Tetragonal LaAgIn2Al from first principles

This crystal was built from LaAgGa2Al (I-4m2) by replacing Ga by In.

VASP relaxed the cell in r2SCAN, with PBE PAW potentials (Al, Ag, In_d, La), a 500 eV cutoff, Gaussian smearing of 0.1 eV. A copy was also relaxed with PBEsol (VASP), the machine-learned potential PET-OMat-S and BEEF-vdW (VASP).

Computing times, on virtual CPUs of a shared Intel Xeon server
Method | k-points | One run
r2SCAN (VASP) | 9×9×9 | not given
r2SCAN (GPAW) | 9×9×9 | 4.9 min on 8 CPUs
PBEsol (VASP) | 9×9×9 | not given
BEEF-vdW (VASP) | 9×9×9 | not given
HSE06 (VASP) | 8×8×8 | not given
PET-OMat-S | n/a | under 1 s on 1 CPU
One run is the wall time to compute the 5-atom cell from scratch, at fixed geometry with those k-points, plus any analysis of its bands, orbitals and charges, which differs between methods. HSE06 (VASP) takes its exact exchange from every second k-point along each axis.

A machine-learned potential finds that this structure, once disturbed, distorts and gains at least 21 meV per atom. BEEF-vdW is a GGA with nonlocal correlation for dispersion forces, fitted with surface chemistry in mind. The density of states is a broadened average over interpolated bands, and can be 20% or more from the value at the Fermi level itself.

The crystal is tetragonal (I-4m2). Its primitive cell in JSON:
{"lattice_angstrom": [[0.0, -4.5198, 0.0], [-4.5198, 0.0, 0.0], [2.2599, -2.2599, -5.9221]], "species": ["Al", "In", "In", "Ag", "La"], "fractional": [[0.75, 0.75, 0.5], [0.3831, 0.6169, 0.2338], [0.6169, 0.3831, 0.7662], [0.25, 0.25, 0.5], [0.0, 0.0, 0.0]]}

Property | Method and value
Formation energy (eV/atom) | r2SCAN gives −0.425, PBEsol gives −0.359, PET-OMat-S gives −0.328, BEEF-vdW gives −0.271
Volume per atom (Å³) | r2SCAN gives 24.20, PBEsol gives 23.40, PET-OMat-S gives 24.67, BEEF-vdW gives 25.09
Density of states at E_F (states/eV per atom) | r2SCAN gives 0.26, PBEsol gives 0.26, BEEF-vdW gives 0.30

It has no band gap in r2SCAN. It has none in HSE06 either.

At 0 K, PET-OMat-S finds it unstable, with imaginary vibration at the zone centre (down to 29i cm⁻¹).